ZrRh6Au2 (Immm)

ZrRh6Au2 was modelled from TiRh8 (I4/mmm) by replacing 25% of the Rh by Au in an ordered pattern, then replacing Ti by Zr.

VASP relaxed the cell in r2SCAN, with PBE PAW potentials (Zr_sv, Rh_pv, Au), a 450 eV cutoff, Gaussian smearing of 0.1 eV. A copy was also relaxed with PBEsol (GPAW), the machine-learned potential PET-MAD-S 1.6 and SOGGA (VASP).

Computing times, on virtual CPUs of a shared Intel Xeon server
Method | k-points | One run
r2SCAN (VASP) | 9×9×9 | not given
PBEsol (GPAW) | 9×9×9 | 5.9 min on 8 CPUs
SOGGA (VASP) | 9×9×9 | not given
PET-MAD-S 1.6 | n/a | under 1 s on 1 CPU
One run is the wall time to compute the 9-atom cell from scratch, at fixed geometry with those k-points, plus any analysis of its bands, orbitals and charges, which differs between methods.

SOGGA is a GGA for solids, which keeps the gradient expansion to second order. The density of states is a broadened average over interpolated bands, and can be 20% or more from the value at the Fermi level itself.

Orthorhombic, Immm (No. 71), with a = 3.890 Å, b = 8.391 Å, c = 8.405 Å
Zr 2a (0, 0, 0)
Rh 8l (0, 0.334, 0.334), 4i (0, 0, 0.322)
Au 4g (0, 0.335, 0)

At 0 K, PET-MAD-S 1.6 finds no imaginary vibration in a supercell of 72 atoms.

Property | r2SCAN | PBEsol | PET-MAD-S 1.6 | SOGGA
Formation energy (eV/atom) | −0.230 | −0.199 | −0.246 | −0.194
Volume per atom (Å³) | 15.24 | 15.05 | 15.20 | 14.72
Bulk modulus (GPa) | n/a | n/a | 203 | n/a
Density of states at E_F (states/eV per atom) | 1.12 | 1.25 | n/a | 1.21

It has no band gap in r2SCAN, and the states at the Fermi level are mainly Rh d.